Relaxed structures: Nd2SbO2

Films of Nd2SbO2 with (101) faces were cut to different thicknesses. Each has the bulk's composition, and bare surfaces. Indices refer to the conventional cell of the ordered crystal (I4/mmm). The in-plane lattice was held at the bulk's, and all atoms relaxed.

Nd2SbO2 (I4/mmm), spin-polarized, relaxed in PBE (VASP):
{"group": "I4/mmm", "cell": {"a": 3.966, "c": 13.708}, "sites": [["Nd", "4e", 0, 0, 0.336], ["O", "4d", 0, 0.5, 0.25], ["Sb", "2a", 0, 0, 0]]}

The (101) surface of Nd2SbO2 (I4/mmm), 3.8 Å film, spin-polarized, relaxed in PBE (VASP):
5
Lattice="3.9563 0 0 -1.9782 7.1187 0 0 0 15.5598" pbc="T T F"
O 0 2.353 6.76
Nd 1.978 1.311 6.97
Sb 1.978 6.02 7.78
Nd 0 3.611 8.59
O 1.978 2.569 8.8
